Relaxed structures: Ba2LaTaO6

In Ba2LaTaO6, a fraction x of the Ba atoms was replaced by Sr. Every composition used one cell of 10 atoms with 2 of these sites, and the atoms and the lattice relaxed.

Ba2LaTaO6 (C2/m), relaxed in mBEEF (VASP):
{"group": "C2/m", "cell": {"a": 10.534, "b": 6.103, "c": 6.151, "beta": 125.11}, "sites": [["Ba", "4i", 0.2481, 0, 0.7412], ["La", "2a", 0, 0, 0], ["O", "4i", 0.2262, 0.5, 0.7968], ["O", "8j", 0.0385, 0.2693, 0.3132], ["Ta", "2d", 0, 0.5, 0.5]]}

Ba2LaTaO6 (C2/m), relaxed in optB88-vdW (SIESTA):
{"group": "C2/m", "cell": {"a": 10.587, "b": 6.12, "c": 6.203, "beta": 125.16}, "sites": [["Ba", "4i", 0.2479, 0, 0.7416], ["La", "2a", 0, 0, 0], ["O", "4i", 0.2268, 0.5, 0.7976], ["O", "8j", 0.0391, 0.2685, 0.3136], ["Ta", "2d", 0, 0.5, 0.5]]}

BaSrLaTaO6 (Cm), relaxed in mBEEF (VASP):
{"group": "Cm", "cell": {"a": 10.375, "b": 6.051, "c": 6.081, "beta": 124.7}, "sites": [["Ba", "2a", 0.2463, 0, 0.7398], ["La", "2a", 0.4982, 0.5, 0.0013], ["O", "2a", 0.2233, 0.5, 0.8236], ["O", "2a", 0.2743, 0, 0.1966], ["O", "4b", 0.0516, 0.2762, 0.317], ["O", "4b", 0.4516, 0.2405, 0.6658], ["Sr", "2a", 0.2519, 0.5, 0.273], ["Ta", "2a", 0.4997, 0, 0.5002]]}

BaSrLaTaO6 (Cm), relaxed in r2SCAN+D3(BJ) (our DFT code):
{"group": "Cm", "cell": {"a": 10.327, "b": 6.019, "c": 6.083, "beta": 124.72}, "sites": [["Ba", "2a", 0.2538, 0.5, 0.2606], ["La", "2a", 0.0024, 0, 0.9999], ["O", "2a", 0.226, 0.5, 0.805], ["O", "2a", 0.2771, 0, 0.1719], ["O", "4b", 0.0505, 0.2577, 0.3375], ["O", "4b", 0.4459, 0.2237, 0.6804], ["Sr", "2a", 0.2475, 0, 0.7267], ["Ta", "2a", 0.0003, 0.5, 0.5001]]}

BaSrLaTaO6 (Cm), relaxed in optB88-vdW (SIESTA):
{"group": "Cm", "cell": {"a": 10.414, "b": 6.062, "c": 6.131, "beta": 124.72}, "sites": [["Ba", "2a", 0.2538, 0.5, 0.2604], ["La", "2a", 0.0023, 0, 0.9999], ["O", "2a", 0.2264, 0.5, 0.8038], ["O", "2a", 0.2767, 0, 0.1724], ["O", "4b", 0.0499, 0.2572, 0.3365], ["O", "4b", 0.4466, 0.2237, 0.6817], ["Sr", "2a", 0.2474, 0, 0.7271], ["Ta", "2a", 0.0004, 0.5, 0.5002]]}

Sr2LaTaO6 (C2/m), unstable to distortion according to a learned potential, relaxed in r2SCAN (our DFT code):
{"group": "C2/m", "cell": {"a": 10.201, "b": 5.972, "c": 6.017, "beta": 124.05}, "sites": [["La", "2a", 0, 0, 0], ["O", "4i", 0.222, 0.5, 0.8298], ["O", "8j", 0.0625, 0.2662, 0.3388], ["Sr", "4i", 0.2455, 0, 0.7243], ["Ta", "2d", 0, 0.5, 0.5]]}

Sr2LaTaO6 (C2/m), unstable to distortion according to a learned potential, relaxed in r2SCAN+D3(BJ) (our DFT code):
{"group": "C2/m", "cell": {"a": 10.167, "b": 5.949, "c": 6.005, "beta": 124.06}, "sites": [["La", "2a", 0, 0, 0], ["O", "4i", 0.2222, 0.5, 0.8307], ["O", "8j", 0.063, 0.2659, 0.3392], ["Sr", "4i", 0.2454, 0, 0.7247], ["Ta", "2d", 0, 0.5, 0.5]]}

Sr2LaTaO6 (C2/m), unstable to distortion according to a learned potential, relaxed in optB88-vdW (SIESTA):
{"group": "C2/m", "cell": {"a": 10.252, "b": 5.99, "c": 6.054, "beta": 124.06}, "sites": [["La", "2a", 0, 0, 0], ["O", "4i", 0.2225, 0.5, 0.8301], ["O", "8j", 0.0625, 0.2656, 0.3384], ["Sr", "4i", 0.2453, 0, 0.7249], ["Ta", "2d", 0, 0.5, 0.5]]}
